Relaxed structures: RhNbSe2Te2

In RhNbSe2Te2, one Se atom in 8 (next to 2 Nb and 1 Rh) was replaced by S, Cl or Sb. All runs used one cell of 24 atoms, in which the atoms and the lattice relaxed.

RhNbSe2Te2 (Pm), relaxed in rev-vdW-DF2 (VASP):
{"group": "Pm", "cell": {"a": 6.165, "b": 3.654, "c": 6.338, "beta": 91.61}, "sites": [["Nb", "1a", 0.0574, 0, 0.9722], ["Rh", "1b", 0.4555, 0.5, 0.9983], ["Se", "1a", 0.6515, 0, 0.8005], ["Se", "1b", 0.155, 0.5, 0.7082], ["Te", "1a", 0.3517, 0, 0.2868], ["Te", "1b", 0.829, 0.5, 0.2339]]}

S substituting for Se (next to 2 Nb and 1 Rh) in RhNbSe2Te2 (Pm), 1 in 8, relaxed in rev-vdW-DF2 (VASP):
24
Lattice="-6.252 0 -6.0881 6.4201 0 -6.2201 0.0841 -7.2849 -6.1541" pbc="T T T"
Te 2.038 -7.269 -16.339
Rh 0.185 -5.464 -15.661
Se -1.086 -7.279 -14.427
Te 1.666 -5.464 -13.392
Nb -0.021 -0.001 -11.96
Nb -0.029 -7.251 -11.936
Nb -0.029 -3.676 -11.936
Se 4.629 -5.464 -11.402
S -1.54 -5.464 -11.293
Se -1.698 -1.835 -11.333
Te 1.958 -3.631 -10.168
Te -4.382 -3.659 -10.119
Rh 0.131 -5.464 -9.51
Rh 0.114 -1.815 -9.504
Se -1.16 -3.642 -8.29
Se 5.166 -3.649 -8.338
Te 1.593 -5.464 -7.223
Te -4.766 -1.832 -7.159
Te 1.57 -1.811 -7.225
Nb -0.106 -3.642 -5.806
Se -1.782 -1.807 -5.179
Te 1.874 -0.012 -4.014
Rh 0.03 -1.828 -3.35
Se -1.244 0 -2.136

Cl substituting for Se (next to 2 Nb and 1 Rh) in RhNbSe2Te2 (Pm), 1 in 8, relaxed in rev-vdW-DF2 (VASP):
24
Lattice="-6.296 0 -6.0458 6.553 0 -6.2658 0.1285 -7.2931 -6.1558" pbc="T T T"
Nb 0.174 -7.261 -18.113
Te 2.142 -7.249 -16.319
Rh 0.27 -5.47 -15.644
Te 1.707 -5.47 -13.342
Nb 0.111 -3.519 -11.98
Cl -1.486 -5.47 -11.428
Se 4.754 -5.47 -11.421
Se -1.638 -1.812 -11.3
Te 2.058 -3.626 -10.18
Te -4.411 -3.691 -10.054
Rh 0.201 -5.47 -9.519
Rh 0.202 -1.822 -9.496
Se 5.318 -3.623 -8.377
Se -1.083 -7.268 -8.324
Se -1.083 -3.672 -8.324
Se -1.107 -0.023 -8.267
Te 1.595 -5.47 -7.24
Te 1.659 -1.847 -7.207
Te -4.766 -1.8 -7.097
Nb -0.083 -3.678 -5.801
Nb -0.018 -0.128 -5.824
Se -1.767 -1.835 -5.144
Te 1.929 -0.02 -4.024
Rh 0.074 -1.825 -3.34

Sb substituting for Se (next to 2 Nb and 1 Rh) in RhNbSe2Te2 (Pm), 1 in 8, relaxed in rev-vdW-DF2 (VASP):
24
Lattice="-6.1926 0 -6.0796 6.4474 0 -6.3004 0.1274 -7.2821 -6.19" pbc="T T T"
Rh 0.351 -5.462 -15.754
Se -0.947 -7.276 -14.527
Te 1.773 -5.462 -13.448
Nb 0.088 -3.602 -12.052
Nb 0.079 -0.004 -12.011
Se 4.718 -5.462 -11.498
Sb -1.85 -5.462 -11.429
Se -1.617 -1.809 -11.383
Te 2.023 -7.264 -10.223
Te 2.023 -3.659 -10.223
Te 2.055 -0.013 -10.216
Te -4.265 -3.628 -10.106
Rh 0.177 -5.462 -9.555
Rh 0.188 -1.83 -9.562
Se 5.246 -3.647 -8.447
Se -1.086 -7.277 -8.318
Se -1.086 -3.646 -8.318
Te 1.64 -5.462 -7.254
Te 1.647 -1.836 -7.283
Te -4.673 -1.805 -7.173
Nb -0.039 -0.039 -5.862
Nb -0.048 -3.637 -5.821
Se -1.745 -1.832 -5.193
Rh 0.061 -1.811 -3.372
